Relaxed structures: Mo

In pure Mo, a fraction x of the Mo atoms was replaced by Ta. Every composition used one cell of 4 atoms, and the atoms and the lattice relaxed.

TaMo3 (Fm-3m), relaxed in PBE:
{"group": "Fm-3m", "cell": {"a": 6.389}, "sites": [["Mo", "4b", 0, 0, 0.5], ["Mo", "8c", 0.25, 0.25, 0.25], ["Ta", "4a", 0, 0, 0]]}

Ta3Mo (Fm-3m), relaxed in PBE:
{"group": "Fm-3m", "cell": {"a": 6.546}, "sites": [["Mo", "4b", 0, 0, 0.5], ["Ta", "4a", 0, 0, 0], ["Ta", "8c", 0.25, 0.25, 0.25]]}
